Crystal record: Zr8AlIn (P4/m)

This crystal was modelled from Zr4Al (I4/m) by replacing 50% of the Al by In in an ordered pattern.

The geometry is from r2SCAN (our DFT code, 500 eV cutoff) under symmetry constraints. Values from the hybrid HSE06 (our DFT code) and PBEsol (our DFT code) follow a separate relaxation.

Computing times, on virtual CPUs of a shared AMD EPYC server
Method | k-points | One run
r2SCAN (our DFT code) | 8×5×5 | 56 s on 1 CPU
PBEsol (our DFT code) | 8×5×5 | 43 s on 1 CPU
r2SCAN-L (VASP) | 8×5×5 | not given
r2SCAN+SOC (our DFT code) | 8×5×5 | 68 s on 2 CPUs
HSE06 (our DFT code) | 8×5×5 | 43 s on 8 CPUs
One run is the wall time to compute the 10-atom cell from scratch, at fixed geometry with those k-points, plus any analysis of its bands, orbitals and charges, which differs between methods.

HSE06 tends to make a metal's bands too wide and its moments too large, so a GGA is often nearer to measurement. The density of states is a broadened average over interpolated bands, and can be 20% or more from the value at the Fermi level itself.

Method | Formation energy (eV/atom) | Volume per atom (Å³) | Bulk modulus (GPa) | Density of states within 0.4 eV of E_F (states/eV per atom)
r2SCAN | −0.202 | 22.24 | n/a | 1.00
HSE06 | −0.180 | 22.26 | 95 | 0.75
PBEsol | −0.194 | 21.40 | 100 | 1.08

It has no band gap in r2SCAN, and the states at the Fermi level are mainly Zr d. It has none in HSE06 either.

At 0 K, r2SCAN finds no imaginary vibration at the zone centre. Its r2SCAN energy of mixing from Zr4Al and Zr4In in the I4/m structure is −9 meV/atom.

The crystal is tetragonal (P4/m). Its primitive cell in JSON:
{"lattice_angstrom": [[0.0, 0.0, 4.229], [-7.2519, 0.0, 0.0], [0.0, -7.2519, 0.0]], "species": ["In", "Al", "Zr", "Zr", "Zr", "Zr", "Zr", "Zr", "Zr", "Zr"], "fractional": [[0.0, 0.0, 0.0], [0.5, 0.5, 0.5], [0.0, 0.6039, 0.7818], [0.5, 0.1078, 0.3139], [0.5, 0.8922, 0.6861], [0.0, 0.3961, 0.2182], [0.0, 0.7818, 0.3961], [0.5, 0.3139, 0.8922], [0.5, 0.6861, 0.1078], [0.0, 0.2182, 0.6039]]}